Crystal record: Rb4NaLiB2P4 (Cm)

Rb4NaLiB2P4 was derived from K2NaBP2 (C2/m) by replacing 50% of the Na by Li in an ordered pattern, then replacing K by Rb.

VASP relaxed the cell in r2SCAN, with PBE PAW potentials (Li_sv, B, Na_pv, P, Rb_sv), a 520 eV cutoff, Gaussian smearing of 0.02 eV. That geometry also served for G0W0@HSE06 (VASP). A copy was also relaxed with PBEsol (VASP).

Computing times, on virtual CPUs of a shared Intel Xeon server
Method | k-points | One run
r2SCAN (VASP) | 6×6×3 | not given
PBEsol (VASP) | 6×6×3 | not given
r2SCAN+rVV10 (VASP) | 6×6×3 | not given
HSE06 (Quantum ESPRESSO) | 3×3×1 | 5.4 min on 8 CPUs
DD-RSH-CAM (VASP) | 3×3×1 | not given
G0W0@HSE06 (VASP) | 2×2×1 | not given
evGW0@r2SCAN (VASP) | 2×2×1 | not given
One run is the wall time to compute the 12-atom cell from scratch, at fixed geometry with those k-points, plus any analysis of its bands, orbitals and charges, which differs between methods. One run of DD-RSH-CAM (VASP) leaves out the run for its permittivity.

The G0W0@HSE06 gap is rough, as its basis and k-mesh aren't fully converged. The formation energy's elemental references include orthorhombic P. Optical values are for the mean permittivity over polarisations, from direct transitions, broadened by 0.1 eV or more, and lack excitons, local fields and phonons. They have a k-mesh of their own (8×8×4), which can leave them a few per cent off. For G0W0@HSE06 they come from the transitions of r2SCAN, all moved by the difference between the direct gaps, which can jump by a few tenths of an eV where that gap changes its k-point or its bands. The onset of absorption is not the band gap. In tests on known crystals, it was typically 23% too low in PBEsol and 8% too low in r2SCAN.

Monoclinic, Cm (No. 8), with a = 12.344 Å, b = 5.115 Å, c = 12.231 Å, β = 119.1°
B 2a (0.0021, 0, 0.9935), 2a (0.4973, 0, 0.5072)
Li 2a (0.6701, 0, 0.8744)
Na 2a (0.3410, 0, 0.1273)
P 2a (0.3517, 0, 0.3693), 2a (0.6424, 0, 0.6451), 2a (0.9084, 0, 0.0667), 2a (0.0934, 0, 0.9183)
Rb 2a (0.0803, 0, 0.4028), 2a (0.9113, 0, 0.6025), 2a (0.3342, 0, 0.8221), 2a (0.6678, 0, 0.1708)

Band gap (eV): r2SCAN gives 2.11, G0W0@HSE06 gives 3.15, PBEsol gives 1.72
Formation energy (eV/atom): r2SCAN gives −0.547, PBEsol gives −0.371
Volume per atom (Å³): r2SCAN gives 28.13, PBEsol gives 27.22
Onset of strong absorption (10 per μm), in eV: r2SCAN gives 2.57, G0W0@HSE06 gives 3.50, PBEsol gives 2.20

In r2SCAN the gap is indirect; the valence edge is mainly P p; the conduction edge is mainly B p. The self-consistent evGW0@r2SCAN in the program VASP gives a band gap of 3.16 eV.

At 0 K, the machine-learned potential SevenNet-l3i5 finds no imaginary vibration in a supercell of 48 atoms.